Relaxed structures: SrPbCl4

The outermost plane of Pb on both faces of a (11-20) film of SrPbCl4 was replaced by Ca, Ge or Hg. The film has 18 atoms in its cell. They relaxed, at the in-plane lattice that an earlier step gave it.

A (11-20) film of SrPbCl4, about 8 Å thick ({110} on the underlying cubic axes), relaxed in PBE:
18
Lattice="8.6197 0 0 -2.8911 8.1488 0 0 0 17.992" pbc="T T F"
Cl 7.14 1.04 6.518
Cl 4.336 3.009 6.494
Cl 1.393 5.14 6.494
Cl -1.412 7.109 6.518
Sr 4.31 0 6.733
Pb -1.446 4.074 6.696
Pb 0 0 8.996
Cl 2.829 1.068 8.996
Cl -0.031 3.103 8.996
Sr 2.864 4.074 8.996
Cl 5.759 5.046 8.996
Cl 2.899 7.081 8.996
Sr 4.31 0 11.259
Pb -1.446 4.074 11.296
Cl 7.14 1.04 11.474
Cl 4.336 3.009 11.498
Cl 1.393 5.14 11.498
Cl -1.412 7.109 11.474

A (11-20) film of SrPbCl4, about 8 Å thick ({110} on the underlying cubic axes), with Ca for the outermost Pb, relaxed in PBE:
18
Lattice="8.6197 0 0 -2.8911 8.1488 0 0 0 18.0039" pbc="T T F"
Cl 7.161 1.147 6.538
Cl 4.442 3.074 6.505
Cl 1.287 5.074 6.505
Cl -1.432 7.002 6.538
Sr 4.31 0 6.731
Ca -1.446 4.074 6.881
Pb 0 0 9.002
Cl 2.85 1.064 9.002
Cl -0.007 3.081 9.002
Sr 2.864 4.074 9.002
Cl 5.735 5.068 9.002
Cl 2.878 7.085 9.002
Ca -1.446 4.074 11.122
Sr 4.31 0 11.273
Cl 7.161 1.147 11.466
Cl 4.442 3.074 11.499
Cl 1.287 5.074 11.499
Cl -1.432 7.002 11.466

A (11-20) film of SrPbCl4, about 8 Å thick ({110} on the underlying cubic axes), with Ge for the outermost Pb, relaxed in PBE:
18
Lattice="8.6197 0 0 -2.8911 8.1488 0 0 0 18.0039" pbc="T T F"
Cl 7.187 1.204 6.641
Cl 4.409 3.037 6.573
Cl 1.319 5.112 6.573
Cl -1.459 6.945 6.641
Sr 4.31 0 6.759
Ge -1.446 4.074 6.955
Pb 0 0 9.002
Cl 2.793 1.073 9.002
Cl -0.096 3.23 9.002
Sr 2.864 4.074 9.002
Cl 5.825 4.919 9.002
Cl 2.935 7.076 9.002
Ge -1.446 4.074 11.049
Sr 4.31 0 11.245
Cl 7.187 1.204 11.363
Cl 4.409 3.037 11.431
Cl 1.319 5.112 11.431
Cl -1.459 6.945 11.363

A (11-20) film of SrPbCl4, about 8 Å thick ({110} on the underlying cubic axes), with Hg for the outermost Pb, relaxed in PBE:
18
Lattice="8.6197 0 0 -2.8911 8.1488 0 0 0 18.0039" pbc="T T F"
Cl 4.88 3.444 6.171
Cl 0.849 4.704 6.171
Cl 7.014 0.642 6.587
Cl -1.285 7.507 6.587
Sr 4.31 0 6.678
Hg -1.446 4.074 6.706
Pb 0 0 9.002
Cl 3.355 1.367 9.002
Cl 0.032 2.965 9.002
Sr 2.864 4.074 9.002
Cl 5.697 5.184 9.002
Cl 2.374 6.782 9.002
Sr 4.31 0 11.326
Hg -1.446 4.074 11.298
Cl 7.014 0.642 11.417
Cl -1.285 7.507 11.417
Cl 4.88 3.444 11.833
Cl 0.849 4.704 11.833
